Computed properties of InAsSSe3 (P1)

The starting structure is a calculated one from the Open Quantum Materials Database.

We optimised the atoms and lattice with plane-wave PBEsol in our DFT code. We then ran G0W0@r2SCAN (VASP) on the result. For comparison we relaxed it with the machine-learned potential PET-MAD-S 1.6.

Computing times, on virtual CPUs of a shared AMD EPYC server
Method | k-points | One run
PBEsol (our DFT code) | 5×5×5 | 61 s on 1 CPU
r2SCAN (VASP) | 5×5×5 | not given
TM (VASP) | 5×5×5 | not given
r2SCAN0 (VASP) | 3×3×3 | not given
HSE06 (VASP) | 3×3×3 | not given
HSE06 (our DFT code) | 3×3×3 | 78 s on 1 CPU
G0W0@r2SCAN (VASP) | 3×3×4 | not given
evGW0@r2SCAN (VASP) | 3×3×4 | not given
PET-MAD-S 1.6 | n/a | under 1 s on 1 CPU
One run is the wall time to compute the 6-atom cell from scratch, at fixed geometry with those k-points, plus any analysis of its bands, orbitals and charges, which differs between methods. Semilocal runs correct the energies, forces and stresses of r2SCAN0 (VASP), HSE06 (VASP) and HSE06 (our DFT code) for a coarse k-mesh, and a single run's time leaves them out.

The G0W0@r2SCAN gap is rough, as its basis and k-mesh aren't fully converged. The formation energy's elemental references include the S8 molecule.

{"space_group": "P1 (No. 1)", "abc_angstrom": [5.745, 5.791, 6.286], "angles": [116.57, 116.05, 90.3], "sites": [["S", "1a", 0.1524, 0.1236, 0.7391], ["As", "1a", 0.2473, 0.7611, 0.5058], ["Se", "1a", 0.8527, 0.418, 0.2422], ["Se", "1a", 0.5768, 0.6302, 0.7906], ["Se", "1a", 0.3933, 0.8135, 0.2287], ["In", "1a", 0.0047, 0.9998, 0.0014]]}

Property | PBEsol | G0W0@r2SCAN | PET-MAD-S 1.6
Band gap (eV) | 0.82 | 1.88 | n/a
Formation energy (eV/atom) | −0.162 | n/a | −0.295
Volume per atom (Å³) | 27.11 | n/a | 29.07
Bulk modulus (GPa) | 21 | n/a | 18
Harmonic-mean electron mass (m_e) | 0.685 | n/a | n/a

In PBEsol the gap is indirect; the valence edge is mainly Se p; the conduction edge is mainly Se p and As s. The self-consistent evGW0@r2SCAN in the program VASP gives a band gap of 1.96 eV. r2SCAN0 typically makes a semiconductor's gap 0.7 eV too wide. The hybrid r2SCAN0 in the program VASP disagrees on the band gap, giving 3.20 eV.

At 0 K, PBEsol finds no imaginary vibration at the zone centre.